Computed properties of Ca3PbCu4As4F4 (I4mm)

Ca3PbCu4As4F4 was derived from SrCuAsF (P4/nmm) by replacing Sr by Ca, then replacing 25% of the Ca by Pb in an ordered pattern.

The geometry is from r2SCAN (our DFT code, 500 eV cutoff) under symmetry constraints. Values from the hybrid HSE06 (our DFT code) and PBEsol (our DFT code) follow a separate relaxation.

Computing times, on virtual CPUs of a shared AMD EPYC server
Method | k-points | One run
r2SCAN (our DFT code) | 6×6×6 | 3.4 min on 1 CPU
r2SCAN (GPAW) | 6×6×6 | not given
PBEsol (our DFT code) | 6×6×6 | 1.8 min on 1 CPU
MS-PBEl (VASP) | 6×6×6 | not given
r2SCAN+SOC (our DFT code) | 6×6×6 | 2.9 min on 4 CPUs
HSE06 (our DFT code) | 6×6×6 | 90 s on 16 CPUs
One run is the wall time to compute the 16-atom cell from scratch, at fixed geometry with those k-points, plus any analysis of its bands, orbitals and charges, which differs between methods.

HSE06 tends to make a metal's bands too wide and its moments too large, so a GGA is often nearer to measurement. The density of states is a broadened average over interpolated bands, and can be 20% or more from the value at the Fermi level itself.

The crystal is tetragonal (I4mm). Its primitive cell in fractional coordinates:
a, b, c = 5.544, 5.544, 9.688 Å; α, β, γ = 106.63°, 106.63°, 90°
F 0.2653 0.2653 0.5125
F 0.7472 0.7472 0.5125
F 0.2653 0.7472 0.5125
F 0.7472 0.2653 0.5125
Cu 0.0055 0.0055 0.9966
Cu 0.4911 0.4911 0.9966
Cu 0.0055 0.4911 0.9966
Cu 0.4911 0.0055 0.9966
As 0.1641 0.1641 0.8283
As 0.6724 0.6724 0.8448
As 0.3321 0.8321 0.1643
As 0.8321 0.3321 0.1643
Pb 0.9027 0.9027 0.3054
Ca 0.4327 0.4327 0.3654
Ca 0.5728 0.0728 0.6456
Ca 0.0728 0.5728 0.6456

Property | Method and value
Formation energy (eV/atom) | r2SCAN gives −1.683, HSE06 gives −1.579, PBEsol gives −1.530
Volume per atom (Å³) | r2SCAN gives 17.02, HSE06 gives 17.38, PBEsol gives 16.62
Density of states within 0.4 eV of E_F (states/eV per atom) | r2SCAN gives 0.38, HSE06 gives 0.31, PBEsol gives 0.38

It has no band gap in r2SCAN, and the states at the Fermi level are mainly As p and Cu d. It has none in HSE06 either.

At 0 K, PBEsol finds no imaginary vibration at the zone centre.